Relaxed structures: Ge5STe4

Films of Ge5STe4 with (010) faces were cut to different thicknesses. Each has the bulk's composition, and bare surfaces. Indices refer to the conventional cell of the ordered crystal (Cm). On the hexagonal axes of the simpler crystal in which S and Te aren't told apart, (010) is of the type {11-20}. The in-plane lattice was held at the bulk's, and all atoms relaxed.

Ge5STe4 (Cm), relaxed in PBEsol (GPAW):
{"group": "Cm", "cell": {"a": 7.278, "b": 4.09, "c": 16.703, "beta": 97.44}, "sites": [["Ge", "2a", 0.0001, 0, 0.9997], ["Ge", "2a", 0.0989, 0.5, 0.7916], ["Ge", "2a", 0.204, 0, 0.5825], ["Ge", "2a", 0.311, 0.5, 0.4164], ["Ge", "2a", 0.4033, 0, 0.2078], ["S", "2a", 0.4555, 0, 0.4951], ["Te", "2a", 0.0742, 0, 0.3083], ["Te", "2a", 0.171, 0.5, 0.1003], ["Te", "2a", 0.2686, 0, 0.8926], ["Te", "2a", 0.3665, 0.5, 0.6846]]}

The (010) surface of Ge5STe4 (Cm), 4.1 Å film, relaxed in PBEsol (GPAW):
20
Lattice="16.7041 0.0003 0 -0.9431 7.2165 0 0 0 15.0452" pbc="T T F"
Te 1.519 1.638 6.327
Te 14.212 5.88 6.332
Te 11.137 2.93 6.412
Te 4.577 4.553 6.377
Ge 9.269 5.047 6.71
S 8.323 0.207 6.845
Ge 6.651 2.22 6.784
Ge 13.237 0.725 6.926
Ge 2.631 6.639 6.921
Ge -0.419 3.697 6.959
Ge 0.052 0.089 8.086
Ge 3.102 3.031 8.124
Ge 12.766 4.333 8.119
S 7.851 3.815 8.2
Ge 9.74 1.439 8.335
Ge 6.179 5.828 8.261
Te 10.665 6.538 8.634
Te 5.049 0.945 8.668
Te 14.683 2.272 8.714
Te 1.048 5.246 8.718

The (010) surface of Ge5STe4 (Cm), 6.1 Å film, relaxed in PBEsol (GPAW):
30
Lattice="16.7041 0.0003 0 -0.9431 7.2165 0 0 0 17.0903" pbc="T T F"
Te 1.456 1.683 6.536
Te 11.139 3.136 6.48
Te 4.547 4.584 6.533
Te 14.154 5.993 6.54
Ge 2.792 6.443 6.6
Ge 13.309 0.615 6.696
Ge 6.853 2.069 6.67
Ge -0.285 3.569 6.662
Ge 9.188 4.777 6.741
S 8.291 0.37 6.799
Ge 16.66 0.195 8.545
Te 4.998 0.902 8.545
Ge 9.703 1.596 8.545
Te 14.656 2.344 8.545
Ge 3.011 3.123 8.545
S 7.843 3.565 8.545
Ge 12.655 4.492 8.545
Te 1.04 5.27 8.545
Ge 6.071 6.087 8.545
Te 10.588 6.558 8.545
S 8.291 0.37 10.292
Ge 9.188 4.777 10.349
Ge 13.309 0.615 10.394
Ge 6.853 2.069 10.42
Ge -0.285 3.569 10.428
Ge 2.792 6.443 10.49
Te 1.456 1.683 10.554
Te 11.139 3.136 10.61
Te 4.547 4.584 10.557
Te 14.154 5.993 10.551

The (010) surface of Ge5STe4 (Cm), 8.2 Å film, relaxed in PBEsol (GPAW):
40
Lattice="16.7041 0.0003 0 -0.9431 7.2165 0 0 0 19.1355" pbc="T T F"
Te 1.483 1.631 6.3
Te 4.595 4.579 6.349
Te 14.212 5.912 6.31
Te 11.081 2.991 6.389
S 8.284 0.285 6.773
Ge 13.308 0.73 6.753
Ge -0.385 3.637 6.824
Ge 9.194 4.957 6.825
Ge 2.668 6.539 6.795
Ge 6.763 2.21 6.851
Ge 0.053 0.069 8.115
Ge 3.101 3.02 8.109
Ge 12.748 4.345 8.135
Ge 6.15 5.893 8.249
Ge 9.717 1.48 8.327
S 7.846 3.763 8.465
Te 10.722 6.641 8.543
Te 5.005 0.885 8.604
Te 14.686 2.295 8.618
Te 1.042 5.211 8.624
Te 1.514 1.602 10.511
Te 4.533 4.493 10.531
Te 14.214 5.903 10.518
Te 11.194 3.032 10.593
S 8.317 0.155 10.67
Ge 9.245 5.088 10.809
Ge 6.622 2.285 10.886
Ge 13.219 0.737 11
Ge -0.419 3.677 11.02
Ge 2.629 6.628 11.027
Ge 0.087 0.029 12.311
Ge 9.666 1.349 12.31
Ge 3.14 2.93 12.34
Ge 6.292 5.819 12.284
S 7.813 3.893 12.362
Ge 12.836 4.339 12.382
Te 10.609 6.599 12.747
Te 5.067 0.971 12.786
Te 14.684 2.304 12.825
Te 1.012 5.24 12.835
